Relaxed structures: ZnTe

In ZnTe, one Zn atom in 18 was replaced by Fe, Ni or Ge. All runs used one cell of 36 atoms, in which the atoms and the lattice relaxed.

Fe substituting for Zn in ZnTe (P63mc), 1 in 18, spin-polarized, relaxed in r2SCAN:
{"group": "R3m", "cell": {"a": 12.939, "c": 21.3}, "sites": [["Fe", "3a", 0, 0, 0.8902], ["Te", "3a", 0, 0, 0.0144], ["Te", "3a", 0, 0, 0.3487], ["Te", "3a", 0, 0, 0.6821], ["Te", "9b", 0.2215, 0.1108, 0.8488], ["Te", "9b", 0.222, 0.111, 0.5153], ["Te", "9b", 0.2222, 0.4444, 0.8487], ["Te", "18c", 0.0002, 0.3335, 0.682], ["Zn", "3a", 0, 0, 0.2242], ["Zn", "3a", 0, 0, 0.5578], ["Zn", "9b", 0.2218, 0.1109, 0.0577], ["Zn", "9b", 0.222, 0.444, 0.3908], ["Zn", "9b", 0.2222, 0.4444, 0.0574], ["Zn", "18c", 0.0003, 0.3336, 0.2241]]}

Fe substituting for Zn in ZnTe (P63mc), 1 in 18, spin-polarized, relaxed in PBEsol:
{"group": "R3m", "cell": {"a": 12.826, "c": 21.106}, "sites": [["Fe", "3a", 0, 0, 0.8901], ["Te", "3a", 0, 0, 0.0127], ["Te", "3a", 0, 0, 0.3487], ["Te", "3a", 0, 0, 0.6823], ["Te", "9b", 0.2188, 0.1094, 0.8494], ["Te", "9b", 0.222, 0.111, 0.5153], ["Te", "9b", 0.2222, 0.1111, 0.1819], ["Te", "18c", 0.0002, 0.3334, 0.6821], ["Zn", "3a", 0, 0, 0.2242], ["Zn", "3a", 0, 0, 0.5578], ["Zn", "9b", 0.2211, 0.1106, 0.0574], ["Zn", "9b", 0.2221, 0.4443, 0.3913], ["Zn", "9b", 0.2221, 0.4443, 0.0573], ["Zn", "18c", 0.0003, 0.3334, 0.5574]]}

Fe substituting for Zn in ZnTe (P63mc), 1 in 18, spin-polarized, relaxed in r2SCAN+rVV10:
{"group": "R3m", "cell": {"a": 12.865, "c": 21.194}, "sites": [["Fe", "3a", 0, 0, 0.8902], ["Te", "3a", 0, 0, 0.0143], ["Te", "3a", 0, 0, 0.3486], ["Te", "3a", 0, 0, 0.6821], ["Te", "9b", 0.2215, 0.1107, 0.8487], ["Te", "9b", 0.222, 0.111, 0.5152], ["Te", "9b", 0.2222, 0.4444, 0.8487], ["Te", "18c", 0.0002, 0.3335, 0.6819], ["Zn", "3a", 0, 0, 0.2243], ["Zn", "3a", 0, 0, 0.5578], ["Zn", "9b", 0.2218, 0.1109, 0.0577], ["Zn", "9b", 0.222, 0.444, 0.3909], ["Zn", "9b", 0.2222, 0.4444, 0.0574], ["Zn", "18c", 0.0003, 0.3336, 0.2242]]}

Ni substituting for Zn in ZnTe (P63mc), 1 in 18, spin-polarized, relaxed in r2SCAN:
{"group": "R3m", "cell": {"a": 12.914, "c": 21.223}, "sites": [["Ni", "3a", 0, 0, 0.8868], ["Te", "3a", 0, 0, 0.0089], ["Te", "3a", 0, 0, 0.3486], ["Te", "3a", 0, 0, 0.6829], ["Te", "9b", 0.2184, 0.1092, 0.8509], ["Te", "9b", 0.2219, 0.111, 0.1811], ["Te", "9b", 0.2219, 0.111, 0.5155], ["Te", "18c", 0.0005, 0.3335, 0.349], ["Zn", "3a", 0, 0, 0.2241], ["Zn", "3a", 0, 0, 0.5583], ["Zn", "9b", 0.2191, 0.1095, 0.056], ["Zn", "9b", 0.222, 0.111, 0.7261], ["Zn", "9b", 0.2222, 0.4444, 0.0574], ["Zn", "18c", 0, 0.3336, 0.5576]]}

Ni substituting for Zn in ZnTe (P63mc), 1 in 18, spin-polarized, relaxed in PBEsol:
{"group": "R3m", "cell": {"a": 12.769, "c": 21.095}, "sites": [["Ni", "3a", 0, 0, 0.8913], ["Te", "3a", 0, 0, 0.01], ["Te", "3a", 0, 0, 0.3487], ["Te", "3a", 0, 0, 0.6818], ["Te", "9b", 0.2115, 0.1057, 0.8501], ["Te", "9b", 0.2221, 0.4442, 0.1817], ["Te", "9b", 0.2221, 0.4443, 0.8485], ["Te", "18c", 0.0002, 0.3341, 0.3486], ["Zn", "3a", 0, 0, 0.2246], ["Zn", "3a", 0, 0, 0.5574], ["Zn", "9b", 0.2187, 0.1094, 0.0573], ["Zn", "9b", 0.2219, 0.4437, 0.0572], ["Zn", "9b", 0.2219, 0.1109, 0.7258], ["Zn", "18c", 0.0031, 0.3352, 0.5572]]}

Ni substituting for Zn in ZnTe (P63mc), 1 in 18, spin-polarized, relaxed in r2SCAN+rVV10:
{"group": "R3m", "cell": {"a": 12.841, "c": 21.115}, "sites": [["Ni", "3a", 0, 0, 0.8864], ["Te", "3a", 0, 0, 0.0084], ["Te", "3a", 0, 0, 0.3485], ["Te", "3a", 0, 0, 0.6829], ["Te", "9b", 0.2185, 0.1093, 0.851], ["Te", "9b", 0.2219, 0.1109, 0.5155], ["Te", "9b", 0.2219, 0.1109, 0.1809], ["Te", "18c", 0.0005, 0.3335, 0.349], ["Zn", "3a", 0, 0, 0.2241], ["Zn", "3a", 0, 0, 0.5584], ["Zn", "9b", 0.2188, 0.1094, 0.0559], ["Zn", "9b", 0.2221, 0.111, 0.7263], ["Zn", "9b", 0.2222, 0.4444, 0.0575], ["Zn", "18c", 0.0003, 0.3334, 0.891]]}

Ge substituting for Zn in ZnTe (P63mc), 1 in 18, relaxed in r2SCAN:
{"group": "R3m", "cell": {"a": 13.002, "c": 21.451}, "sites": [["Ge", "3a", 0, 0, 0.8912], ["Te", "3a", 0, 0, 0.0263], ["Te", "3a", 0, 0, 0.3489], ["Te", "3a", 0, 0, 0.6817], ["Te", "9b", 0.215, 0.43, 0.5107], ["Te", "9b", 0.2216, 0.4432, 0.8505], ["Te", "9b", 0.2222, 0.4443, 0.1819], ["Te", "18c", 0.0001, 0.3318, 0.0148], ["Zn", "3a", 0, 0, 0.2244], ["Zn", "3a", 0, 0, 0.5573], ["Zn", "9b", 0.2209, 0.4418, 0.727], ["Zn", "9b", 0.221, 0.442, 0.3875], ["Zn", "9b", 0.2222, 0.4443, 0.0576], ["Zn", "18c", 0.0017, 0.3339, 0.2244]]}

Ge substituting for Zn in ZnTe (P63mc), 1 in 18, relaxed in PBEsol:
{"group": "R3m", "cell": {"a": 12.902, "c": 21.256}, "sites": [["Ge", "3a", 0, 0, 0.8907], ["Te", "3a", 0, 0, 0.0256], ["Te", "3a", 0, 0, 0.3489], ["Te", "3a", 0, 0, 0.6819], ["Te", "9b", 0.2147, 0.4293, 0.5108], ["Te", "9b", 0.2217, 0.4434, 0.8504], ["Te", "9b", 0.2222, 0.4444, 0.182], ["Te", "18c", 0.0003, 0.332, 0.0149], ["Zn", "3a", 0, 0, 0.2242], ["Zn", "3a", 0, 0, 0.5575], ["Zn", "9b", 0.2209, 0.4417, 0.7266], ["Zn", "9b", 0.221, 0.442, 0.3875], ["Zn", "9b", 0.2222, 0.1111, 0.391], ["Zn", "18c", 0.0017, 0.3335, 0.2244]]}

Ge substituting for Zn in ZnTe (P63mc), 1 in 18, relaxed in r2SCAN+rVV10:
{"group": "R3m", "cell": {"a": 12.927, "c": 21.343}, "sites": [["Ge", "3a", 0, 0, 0.8911], ["Te", "3a", 0, 0, 0.0262], ["Te", "3a", 0, 0, 0.349], ["Te", "3a", 0, 0, 0.6816], ["Te", "9b", 0.2149, 0.4298, 0.5105], ["Te", "9b", 0.2216, 0.4433, 0.8505], ["Te", "9b", 0.2221, 0.4443, 0.1819], ["Te", "18c", 0.0002, 0.3318, 0.0148], ["Zn", "3a", 0, 0, 0.2244], ["Zn", "3a", 0, 0, 0.5573], ["Zn", "9b", 0.2209, 0.4417, 0.727], ["Zn", "9b", 0.221, 0.442, 0.3873], ["Zn", "9b", 0.2222, 0.4444, 0.0577], ["Zn", "18c", 0.0016, 0.3337, 0.2245]]}
